Relaxed structures: SnSi7C8

In SnSi7C8, every Sn atom was replaced by Ge, Hf or Ta. Each began in the structure of SnSi7C8, and the atoms and the lattice relaxed within its symmetry.

HfSi7C8 (R3m), unstable to distortion according to a learned potential, relaxed in PBE:
{"group": "R3m", "cell": {"a": 3.149, "c": 62.427}, "sites": [["C", "3a", 0, 0, 0.0306], ["C", "3a", 0, 0, 0.1511], ["C", "3a", 0, 0, 0.2831], ["C", "3a", 0, 0, 0.4447], ["C", "3a", 0, 0, 0.5358], ["C", "3a", 0, 0, 0.6568], ["C", "3a", 0, 0, 0.7376], ["C", "3a", 0, 0, 0.9094], ["Hf", "3a", 0, 0, 0.5], ["Si", "3a", 0, 0, 0], ["Si", "3a", 0, 0, 0.1213], ["Si", "3a", 0, 0, 0.2525], ["Si", "3a", 0, 0, 0.4141], ["Si", "3a", 0, 0, 0.6262], ["Si", "3a", 0, 0, 0.7071], ["Si", "3a", 0, 0, 0.8787]]}

TaSi7C8 (R3m), relaxed in r2SCAN:
{"group": "R3m", "cell": {"a": 3.115, "c": 61.915}, "sites": [["C", "3a", 0, 0, 0.0911], ["C", "3a", 0, 0, 0.2622], ["C", "3a", 0, 0, 0.3434], ["C", "3a", 0, 0, 0.4648], ["C", "3a", 0, 0, 0.5549], ["C", "3a", 0, 0, 0.7172], ["C", "3a", 0, 0, 0.848], ["C", "3a", 0, 0, 0.9693], ["Si", "3a", 0, 0, 0.0001], ["Si", "3a", 0, 0, 0.1219], ["Si", "3a", 0, 0, 0.2929], ["Si", "3a", 0, 0, 0.374], ["Si", "3a", 0, 0, 0.5857], ["Si", "3a", 0, 0, 0.7479], ["Si", "3a", 0, 0, 0.8782], ["Ta", "3a", 0, 0, 0.4995]]}
